Relaxed structures: GaAl2P3

Biaxial strain was applied to GaAl2P3 in the (001) plane. Positive strain is tensile. The atoms and the rest of the lattice relaxed, so that the only stress is the imposed one.

GaAl2P3 (Imm2), +1% biaxial strain in the (001) plane, relaxed in PBEsol (Quantum ESPRESSO):
{"group": "Imm2", "cell": {"a": 3.901, "b": 11.7, "c": 5.403}, "sites": [["Al", "4d", 0, 0.3333, 0], ["Ga", "2a", 0, 0, 0.0002], ["P", "2b", 0, 0.5, 0.7497], ["P", "4d", 0, 0.1663, 0.7501]]}

GaAl2P3 (Imm2), +1% biaxial strain in the (001) plane, relaxed in r2SCAN (VASP):
{"group": "Imm2", "cell": {"a": 3.905, "b": 11.712, "c": 5.411}, "sites": [["Al", "4d", 0, 0.3333, 0], ["Ga", "2a", 0, 0, 0.9998], ["P", "2b", 0, 0.5, 0.2495], ["P", "4d", 0, 0.1666, 0.2504]]}

GaAl2P3 (Imm2), +2% biaxial strain in the (001) plane, relaxed in PBEsol (Quantum ESPRESSO):
{"group": "Imm2", "cell": {"a": 3.939, "b": 11.816, "c": 5.348}, "sites": [["Al", "4d", 0, 0.3333, 0], ["Ga", "2a", 0, 0, 0.0003], ["P", "2b", 0, 0.5, 0.75], ["P", "4d", 0, 0.1663, 0.7499]]}

GaAl2P3 (Imm2), +2% biaxial strain in the (001) plane, relaxed in r2SCAN (VASP):
{"group": "Imm2", "cell": {"a": 3.943, "b": 11.828, "c": 5.359}, "sites": [["Al", "4d", 0, 0.3333, 0.0001], ["Ga", "2a", 0, 0, 0.0001], ["P", "2b", 0, 0.5, 0.7508], ["P", "4d", 0, 0.1666, 0.7495]]}

GaAl2P3 (Imm2), +3% biaxial strain in the (001) plane, relaxed in PBEsol (Quantum ESPRESSO):
{"group": "Imm2", "cell": {"a": 3.978, "b": 11.931, "c": 5.29}, "sites": [["Al", "4d", 0, 0.3332, 0.9999], ["Ga", "2a", 0, 0, 0.0003], ["P", "2b", 0, 0.5, 0.7504], ["P", "4d", 0, 0.1663, 0.7497]]}

GaAl2P3 (Imm2), +3% biaxial strain in the (001) plane, relaxed in r2SCAN (VASP):
{"group": "Imm2", "cell": {"a": 3.982, "b": 11.944, "c": 5.305}, "sites": [["Al", "4d", 0, 0.3333, 0.0001], ["Ga", "2a", 0, 0, 0], ["P", "2b", 0, 0.5, 0.7512], ["P", "4d", 0, 0.1666, 0.7493]]}

GaAl2P3 (Imm2), +3% biaxial strain in the (001) plane, other dimensions held, relaxed in PBEsol (Quantum ESPRESSO):
{"group": "Imm2", "cell": {"a": 3.978, "b": 11.931, "c": 5.458}, "sites": [["Al", "4d", 0, 0.3333, 0], ["Ga", "2a", 0, 0, 0.0001], ["P", "2b", 0, 0.5, 0.7501], ["P", "4d", 0, 0.1664, 0.7499]]}

GaAl2P3 (Imm2), +3% biaxial strain in the (001) plane, other dimensions held, relaxed in r2SCAN (VASP):
{"group": "Imm2", "cell": {"a": 3.982, "b": 11.944, "c": 5.463}, "sites": [["Al", "4d", 0, 0.3333, 0.9999], ["Ga", "2a", 0, 0, 0.0001], ["P", "2b", 0, 0.5, 0.2491], ["P", "4d", 0, 0.1668, 0.2505]]}
